Relaxed structures: Cd3ZnS4

In Cd3ZnS4, a fraction x of the Zn atoms was replaced by Hg. Every composition used one cell of 24 atoms with 3 of these sites, and the atoms and the lattice relaxed.

Cd3ZnS4 (Cm), relaxed in PBEsol (VASP):
{"group": "Cm", "cell": {"a": 14.945, "b": 4.028, "c": 7.005, "beta": 117.77}, "sites": [["Cd", "2a", 0.0076, 0.5, 0.1725], ["Cd", "2a", 0.249, 0.5, 0.0802], ["Cd", "2a", 0.4959, 0.5, 0.6634], ["S", "2a", 0.1869, 0, 0.8361], ["S", "2a", 0.1984, 0.5, 0.3811], ["S", "2a", 0.4276, 0, 0.766], ["S", "2a", 0.4383, 0.5, 0.2679], ["Zn", "2a", 0.2504, 0, 0.587]]}

Cd9Zn2HgS12 (Cm), relaxed in PBEsol (VASP):
{"group": "Cm", "cell": {"a": 15.051, "b": 12.204, "c": 7.051, "beta": 117.9}, "sites": [["Cd", "2a", 0.0082, 0, 0.3377], ["Cd", "2a", 0.2498, 0, 0.9193], ["Cd", "2a", 0.4901, 0, 0.8199], ["Cd", "4b", 0, 0.3314, 0.3349], ["Cd", "4b", 0.251, 0.3302, 0.9185], ["Cd", "4b", 0.4976, 0.3312, 0.8337], ["Hg", "2a", 0.2504, 0.5, 0.4135], ["S", "2a", 0.0584, 0.5, 0.2211], ["S", "2a", 0.06, 0, 0.7309], ["S", "2a", 0.3, 0, 0.6192], ["S", "2a", 0.3183, 0.5, 0.143], ["S", "4b", 0.0626, 0.335, 0.7313], ["S", "4b", 0.0732, 0.1683, 0.2377], ["S", "4b", 0.3077, 0.3208, 0.6324], ["S", "4b", 0.31, 0.1656, 0.1635], ["Zn", "4b", 0.2493, 0.1636, 0.4147]]}

Cd9ZnHg2S12 (Cm), relaxed in PBEsol (VASP):
{"group": "Cm", "cell": {"a": 15.151, "b": 12.321, "c": 7.102, "beta": 117.92}, "sites": [["Cd", "2a", 0.1637, 0, 0.8344], ["Cd", "2a", 0.1707, 0.5, 0.3409], ["Cd", "2a", 0.4163, 0, 0.4154], ["Cd", "4b", 0.1627, 0.1648, 0.3279], ["Cd", "4b", 0.1713, 0.3352, 0.8359], ["Cd", "4b", 0.4169, 0.3365, 0.4187], ["Hg", "4b", 0.4166, 0.17, 0.9148], ["S", "2a", 0.0926, 0, 0.0931], ["S", "2a", 0.1038, 0.5, 0.6039], ["S", "2a", 0.3527, 0, 0.0176], ["S", "2a", 0.3597, 0.5, 0.5494], ["S", "4b", 0.1056, 0.1681, 0.6079], ["S", "4b", 0.1074, 0.3347, 0.1058], ["S", "4b", 0.3517, 0.1677, 0.5126], ["S", "4b", 0.3604, 0.3456, 0.0209], ["Zn", "2a", 0.4176, 0.5, 0.9183]]}

Cd3HgS4 (Cm), relaxed in r2SCAN (VASP):
{"group": "Cm", "cell": {"a": 15.393, "b": 4.178, "c": 7.226, "beta": 117.99}, "sites": [["Cd", "2a", 0.2503, 0.5, 0.4177], ["Cd", "2a", 0.4994, 0, 0.8315], ["Cd", "2a", 0.5, 0.5, 0.3342], ["Hg", "2a", 0.2508, 0, 0.9174], ["S", "2a", 0.1873, 0.5, 0.0225], ["S", "2a", 0.188, 0, 0.5193], ["S", "2a", 0.4381, 0.5, 0.6047], ["S", "2a", 0.4401, 0, 0.1069]]}
